Pt10Tl2AsP (Pmmm)

The starting structure is that of Pt5ZnP (P4/mmm), with half of the P replaced by As and Zn replaced by Tl in one ordered arrangement.

Method
VASP relaxed the cell in PBEsol, with PBE PAW potentials (P, As, Pt, Tl_d), a 450 eV cutoff, Gaussian smearing of 0.1 eV. A copy was also relaxed with the machine-learned potential PET-OMAD-S.

Computing times, on virtual CPUs of a shared server
Method | k-points | One run
PBEsol (VASP) | 8×4×4 | 4.2 min on 2 CPUs
PET-OMAD-S | n/a | under 1 s on 1 CPU
One run is the wall time to compute the 14-atom cell from scratch, at fixed geometry with those k-points, plus any analysis of its bands, orbitals and charges, which differs between methods.

The density of states is a broadened average over interpolated bands, and can be 20% or more from the value at the Fermi level itself. The formation energy's elemental references include orthorhombic P. The k-mesh alone can make changes of about 3% in the density of states, so its trend here is hardly resolved.

Properties
Formation energy (eV/atom): PBEsol gives −0.203, PET-OMAD-S gives −0.195
Volume per atom (Å³): PBEsol gives 16.16, PET-OMAD-S gives 16.16
Bulk modulus (GPa): PBEsol gives 219, PET-OMAD-S gives 205
Density of states within 0.4 eV of E_F (states/eV per atom): PBEsol gives 0.25
Shear modulus (GPa): PBEsol gives 59, PET-OMAD-S gives 53

It has no band gap in PBEsol, and the states at the Fermi level are mainly Pt d.

Stability
At 0 K, PET-OMAD-S finds no imaginary vibration in a supercell of 28 atoms.

Structure
data_Pt10Tl2AsP
_symmetry_space_group_name_H-M 'Pmmm'
_symmetry_Int_Tables_number 47
_cell_length_a 3.988
_cell_length_b 7.111
_cell_length_c 7.977
_cell_angle_alpha 90
_cell_angle_beta 90
_cell_angle_gamma 90
loop_
_atom_site_label
_atom_site_fract_x
_atom_site_fract_y
_atom_site_fract_z
P1 0 0.5 0.5
As1 0 0.5 0
Pt1 0.5 0.2897 0
Pt2 0 0.2972 0.2563
Pt3 0 0 0
Pt4 0.5 0.3029 0.5
Pt5 0 0 0.5
Tl1 0.5 0 0.2522